Relaxed structures: IrPd5

In IrPd5, one Pd atom in 45 (site 2 of 3) was replaced by Zn, Ag or Pt. All runs used one cell of 54 atoms, in which the atoms and the lattice relaxed.

IrPd5 (P-6m2), relaxed in PBEsol:
{"group": "P-6m2", "cell": {"a": 2.726, "c": 13.521}, "sites": [["Ir", "1a", 0, 0, 0], ["Pd", "1d", "1/3", "2/3", 0.5], ["Pd", "2g", 0, 0, 0.3316], ["Pd", "2h", "1/3", "2/3", 0.1628]]}

Zn substituting for Pd (site 2 of 3) in IrPd5 (P-6m2), 1 in 45, relaxed in r2SCAN:
{"group": "P3m1", "cell": {"a": 8.226, "c": 13.635}, "sites": [["Ir", "1a", 0, 0, 0.0009], ["Ir", "1b", "1/3", "2/3", 0], ["Ir", "1c", "2/3", "1/3", 0.0001], ["Ir", "6e", 0.0008, 0.3332, 0.0001], ["Pd", "1a", 0, 0, 0.6674], ["Pd", "1b", "1/3", "2/3", 0.3311], ["Pd", "1b", "1/3", "2/3", 0.6683], ["Pd", "1c", "2/3", "1/3", 0.3315], ["Pd", "1c", "2/3", "1/3", 0.6693], ["Pd", "3d", 0.1107, 0.2214, 0.4981], ["Pd", "3d", 0.1107, 0.5554, 0.8379], ["Pd", "3d", 0.1107, 0.2215, 0.1643], ["Pd", "3d", 0.111, 0.5555, 0.1626], ["Pd", "3d", 0.111, 0.222, 0.8374], ["Pd", "3d", 0.111, 0.5555, 0.499], ["Pd", "3d", 0.4445, 0.2222, 0.1621], ["Pd", "3d", 0.4446, 0.2223, 0.8381], ["Pd", "3d", 0.4449, 0.2224, 0.5003], ["Pd", "6e", 0.0003, 0.3334, 0.6684], ["Pd", "6e", 0.33, 0.0009, 0.3312], ["Zn", "1a", 0, 0, 0.3339]]}

Ag substituting for Pd (site 2 of 3) in IrPd5 (P-6m2), 1 in 45, relaxed in r2SCAN:
{"group": "P3m1", "cell": {"a": 8.24, "c": 13.65}, "sites": [["Ag", "1a", 0, 0, 0.3316], ["Ir", "1a", 0, 0, 0], ["Ir", "1b", "1/3", "2/3", 0], ["Ir", "1c", "2/3", "1/3", 0.0005], ["Ir", "6e", 0.334, 0.0006, 0.9996], ["Pd", "1a", 0, 0, 0.6688], ["Pd", "1b", "1/3", "2/3", 0.3312], ["Pd", "1b", "1/3", "2/3", 0.6686], ["Pd", "1c", "2/3", "1/3", 0.3316], ["Pd", "1c", "2/3", "1/3", 0.6686], ["Pd", "3d", 0.1111, 0.5555, 0.4999], ["Pd", "3d", 0.1111, 0.5556, 0.1621], ["Pd", "3d", 0.1111, 0.2223, 0.8379], ["Pd", "3d", 0.1112, 0.5556, 0.8378], ["Pd", "3d", 0.1118, 0.2235, 0.501], ["Pd", "3d", 0.1118, 0.2235, 0.1611], ["Pd", "3d", 0.4442, 0.2221, 0.1624], ["Pd", "3d", 0.4443, 0.2221, 0.5001], ["Pd", "3d", 0.4447, 0.2223, 0.8378], ["Pd", "6e", 0.3335, 0.0001, 0.669], ["Pd", "6e", 0.3339, 0.0001, 0.3313]]}

Ag substituting for Pd (site 2 of 3) in IrPd5 (P-6m2), 1 in 45, relaxed in PBEsol:
{"group": "P3m1", "cell": {"a": 8.187, "c": 13.523}, "sites": [["Ag", "1a", 0, 0, 0.3318], ["Ir", "1a", 0, 0, 0], ["Ir", "1b", "1/3", "2/3", 0.9999], ["Ir", "1c", "2/3", "1/3", 0.0004], ["Ir", "6e", 0.3339, 0.0005, 0.9996], ["Pd", "1a", 0, 0, 0.6684], ["Pd", "1b", "1/3", "2/3", 0.3316], ["Pd", "1b", "1/3", "2/3", 0.6683], ["Pd", "1c", "2/3", "1/3", 0.3319], ["Pd", "1c", "2/3", "1/3", 0.6682], ["Pd", "3d", 0.1111, 0.5555, 0.4999], ["Pd", "3d", 0.1111, 0.5555, 0.1627], ["Pd", "3d", 0.1111, 0.2223, 0.8372], ["Pd", "3d", 0.1112, 0.5556, 0.8372], ["Pd", "3d", 0.1117, 0.2235, 0.501], ["Pd", "3d", 0.1118, 0.2236, 0.1618], ["Pd", "3d", 0.4442, 0.2221, 0.5001], ["Pd", "3d", 0.4443, 0.2221, 0.163], ["Pd", "3d", 0.4447, 0.2223, 0.8371], ["Pd", "6e", 0.3335, 0.0001, 0.6686], ["Pd", "6e", 0.334, 0, 0.3317]]}

Pt substituting for Pd (site 2 of 3) in IrPd5 (P-6m2), 1 in 45, relaxed in r2SCAN:
{"group": "P3m1", "cell": {"a": 8.23, "c": 13.655}, "sites": [["Ir", "1a", 0, 0, 0.9995], ["Ir", "1b", "1/3", "2/3", 0.9998], ["Ir", "1c", "2/3", "1/3", 0.9995], ["Ir", "6e", 0.0005, 0.3333, 0.0001], ["Pd", "1a", 0, 0, 0.6691], ["Pd", "1b", "1/3", "2/3", 0.3311], ["Pd", "1b", "1/3", "2/3", 0.6688], ["Pd", "1c", "2/3", "1/3", 0.3311], ["Pd", "1c", "2/3", "1/3", 0.6691], ["Pd", "3d", 0.1108, 0.2216, 0.1626], ["Pd", "3d", 0.111, 0.2219, 0.4999], ["Pd", "3d", 0.1111, 0.5555, 0.8378], ["Pd", "3d", 0.1111, 0.2223, 0.8377], ["Pd", "3d", 0.1111, 0.5556, 0.162], ["Pd", "3d", 0.1111, 0.5556, 0.5], ["Pd", "3d", 0.4444, 0.2222, 0.838], ["Pd", "3d", 0.4448, 0.2224, 0.1617], ["Pd", "3d", 0.4449, 0.2225, 0.5003], ["Pd", "6e", 0.0001, 0.3333, 0.6687], ["Pd", "6e", 0.3336, 0.0002, 0.3312], ["Pt", "1a", 0, 0, 0.3319]]}

Pt substituting for Pd (site 2 of 3) in IrPd5 (P-6m2), 1 in 45, relaxed in PBEsol:
{"group": "P3m1", "cell": {"a": 8.179, "c": 13.527}, "sites": [["Ir", "1a", 0, 0, 0.9995], ["Ir", "1b", "1/3", "2/3", 0.9999], ["Ir", "1c", "2/3", "1/3", 0.9996], ["Ir", "6e", 0.0003, 0.3333, 0.0001], ["Pd", "1a", 0, 0, 0.6687], ["Pd", "1b", "1/3", "2/3", 0.3315], ["Pd", "1b", "1/3", "2/3", 0.6684], ["Pd", "1c", "2/3", "1/3", 0.3315], ["Pd", "1c", "2/3", "1/3", 0.6687], ["Pd", "3d", 0.1109, 0.2217, 0.1631], ["Pd", "3d", 0.111, 0.222, 0.4999], ["Pd", "3d", 0.1111, 0.5556, 0.8372], ["Pd", "3d", 0.1111, 0.2223, 0.8371], ["Pd", "3d", 0.1112, 0.5556, 0.5001], ["Pd", "3d", 0.1112, 0.5556, 0.1626], ["Pd", "3d", 0.4444, 0.2222, 0.8373], ["Pd", "3d", 0.4448, 0.2224, 0.1624], ["Pd", "3d", 0.4449, 0.2224, 0.5003], ["Pd", "6e", 0.0001, 0.3333, 0.6683], ["Pd", "6e", 0.3336, 0.0001, 0.3316], ["Pt", "1a", 0, 0, 0.3322]]}
